Crystal record: Au4PbGeP4 (Amm2)

The starting structure is that of Au2PbP2 (Cmcm), with 1/2 of the Pb replaced by Ge in one ordered arrangement.

How was it computed?
We optimised the atoms and lattice with plane-wave PBE, keeping the symmetry. For comparison we relaxed it with the machine-learned potential PET-OMat-S.

Computing times, on virtual CPUs of a shared Intel Xeon (Granite Rapids) server
Method | k-points | One run
PBE | 3×11×11 | 3.8 min on 1 CPU
r2SCAN+SOC | 3×11×11 | 8.9 min on 4 CPUs
PET-OMat-S | n/a | under 1 s on 1 CPU
One run is the wall time to compute the 10-atom cell from scratch, at fixed geometry with those k-points, plus any analysis of its bands, orbitals and charges, which differs between methods.

A machine-learned potential finds that this structure, once disturbed, distorts and gains at least 15 meV per atom. The density of states is a broadened average over interpolated bands, and can be 20% or more from the value at the Fermi level itself. The formation energy's elemental references include orthorhombic P.

Where are the atoms?
The crystal is orthorhombic (Amm2). Its primitive cell in extended XYZ format, in Å:
10
Lattice="11.2294 0 0 0 1.6281 5.7354 0 -1.6281 5.7354" pbc="T T T"
P 7.917 0 2.313
P 2.338 0 9.174
P 8.891 0 9.174
P 3.312 0 2.313
Ge 5.615 0 5.326
Au 2.99 0 11.449
Au 5.615 0 2.66
Au 8.24 0 11.449
Au 0 0 8.943
Pb 0 0 6.024

What does the calculation predict?
Property | PBE | PET-OMat-S
Formation energy (eV/atom) | −0.097 | −0.094
Volume per atom (Å³) | 20.97 | 20.95
Density of states at E_F (states/eV per atom) | 0.33 | n/a

It has no band gap in PBE.

What is known of its stability?
At 0 K, PET-OMat-S finds it unstable, with imaginary vibration at the zone centre (down to 27i cm⁻¹).